Magnetic moments of Y2Ni3Ga9 (Cmcm)

The starting structure is that of Y2Co3Ga9 (Cmcm), with Co replaced by Ni.

Method
VASP relaxed the atoms and the lattice in PBE, with PBE PAW potentials (Ni_pv, Ga_d, Y_sv), a 520 eV cutoff, Gaussian smearing of 0.1 eV and 4×4×3 k-points along the computed cell's own vectors. The spins are collinear and spin–orbit coupling is left out, so no moment has an orbital part. An atom's moment is the part within a sphere round it, so the atoms' moments needn't add up to the cell's.

Computing times, on virtual CPUs of a shared server
Method | k-points | Work | Runs | Total CPU time
PBE (VASP) | 4×4×3 | 1 cell of 28 atoms, relaxed | 4 | 7 h
A total includes any relaxation, mostly from another method's geometry, and further runs for band edges, spin states, other properties or references, whose cells and meshes can differ.

The PBE formation energy is against the pure elements, each relaxed by the same method, and has no fitted corrections. In a test on known compounds, such values lay typically 0.05 eV per atom from measured enthalpies, and over 0.18 in one case of ten. It doesn't show whether the crystal is stable against other compounds.

Results
Property | Method and value
Net spin moment of the 28-atom cell | PBE gives 0.00 μB
Formation energy | PBE gives −0.498 eV/atom
Volume | PBE gives 16.22 Å³ per atom

In PBE the state given has no atom with a moment of 0.1 μB or more, and no gap or one of under 0.1 eV. Its spins started with sizes of 1.5 μB on Ni. The crystal was first relaxed from a start with parallel spins, and two other patterns of signs were then tried at that geometry. Both ended with much the same moments as the first. An order that wasn't tried may lie lower. The relaxation kept the symmetry of the atoms and their starting spins. Any distortions of under 0.02 Å were then averaged out.

Structure
The crystal is orthorhombic, Cmcm (No. 63), with a = 12.850 Å, b = 7.452 Å, c = 9.485 Å. These and the sites are of the conventional cell, and the computed one has 28 atoms.

Element | Site | Position | Spin moment in PBE (μB)
Ni | 8e | 0.3305, 0, 0 | 0.00
Ni | 4a | 0, 0, 0 | 0.00
Ga | 16h | 0.3328, 0.3335, 0.0693 | 0.00
Ga | 8f | 0, 0.3338, 0.0607 | 0.00
Ga | 4c | 0, 0.1231, 3/4 | 0.00
Ga | 8g | 0.3936, 0.0594, 1/4 | 0.00
Y | 8g | 0.1639, 0.1686, 1/4 | 0.00